Monoclinic Hf3ZrN4 from first principles

This crystal was built from Hf3ZrN4 (C2/m; itself made from HfN by substitution) by rearranging the Zr and Hf atoms into a pattern of space group C2/c.

The geometry is from PBEsol (VASP, 520 eV cutoff) under symmetry constraints. Values from the machine-learned potential PET-OMAD-S follow a separate relaxation.

Computing times, on virtual CPUs of a shared server
Method | k-points | One run
PBEsol (VASP) | 6×6×6 | 2.3 min on 8 CPUs
LAK (VASP) | 6×6×6 | 5.4 min on 12 CPUs
PET-OMAD-S | n/a | under 1 s on 1 CPU
One run is the wall time to compute the 16-atom cell from scratch, at fixed geometry with those k-points, plus any analysis of its bands, orbitals and charges, which differs between methods.

The density of states is a broadened average over interpolated bands, and can be 20% or more from the value at the Fermi level itself. The k-mesh alone can make changes of about 3% in the density of states, so its trend here is hardly resolved.

Property | Method and value
Formation energy (eV/atom) | PBEsol gives −1.985, PET-OMAD-S gives −1.953
Volume per atom (Å³) | PBEsol gives 11.44, PET-OMAD-S gives 11.47
Bulk modulus (GPa) | PET-OMAD-S gives 259
Density of states within 0.4 eV of E_F (states/eV per atom) | PBEsol gives 0.28

It has no band gap in PBEsol, and the states at the Fermi level are mainly Hf d and Zr d.

At 0 K, PET-OMAD-S finds no imaginary vibration at the zone centre.

The crystal is monoclinic, C2/c (No. 15), with a = 11.048 Å, b = 6.380 Å, c = 5.510 Å, β = 109.5°. Its sites are N 8f (0.1289, 0.130, 0.000), 8f (0.1263, 0.621, 0.003); Zr 4e (0, 0.124, 1/4); Hf 8f (0.2510, 0.375, 0.253), 4e (0, 0.626, 1/4).